Crystal record: In4NP2As (R3m)

The starting structure is that of InP (F-43m), with 1/4 of the P replaced by As and 1/4 of the P replaced by N in one ordered arrangement.

Structure relaxed by PBE in the program Quantum ESPRESSO. Relaxed separately: the machine-learned potential PET-MAD-S 1.6.

Computing times, on virtual CPUs of a shared server
Method | k-points | One run
PBE (Quantum ESPRESSO) | 7×7×7 | 2.2 min on 6 CPUs
r2SCAN (VASP) | 7×7×7 | not given
PET-MAD-S 1.6 | n/a | under 1 s on 1 CPU
One run is the wall time to compute the 8-atom cell from scratch, at fixed geometry with those k-points, plus any analysis of its bands, orbitals and charges, which differs between methods.

The formation energy's elemental references include orthorhombic P.

Trigonal, R3m (No. 160, hexagonal axes), with a = 4.091 Å, c = 40.431 Å
N 3a (0, 0, 0.5609)
P 3a (0, 0, 0.0637), 3a (0, 0, 0.8168)
As 3a (0, 0, 0.3071)
In 3a (0, 0, 0.0005), 3a (0, 0, 0.7535), 3a (0, 0, 0.5067), 3a (0, 0, 0.2407)

Formation energy (eV/atom): PBE gives −0.020, PET-MAD-S 1.6 gives −0.167
Volume per atom (Å³): PBE gives 24.42, PET-MAD-S 1.6 gives 23.59
Bulk modulus (GPa): PET-MAD-S 1.6 gives 71
Shear modulus (GPa): PET-MAD-S 1.6 gives 31
Highest TO phonon at Γ (cm⁻¹): PET-MAD-S 1.6 gives 518

It has no band gap in PBE.

At 0 K, local-orbital PBE in the program CP2K finds no imaginary vibration at the zone centre.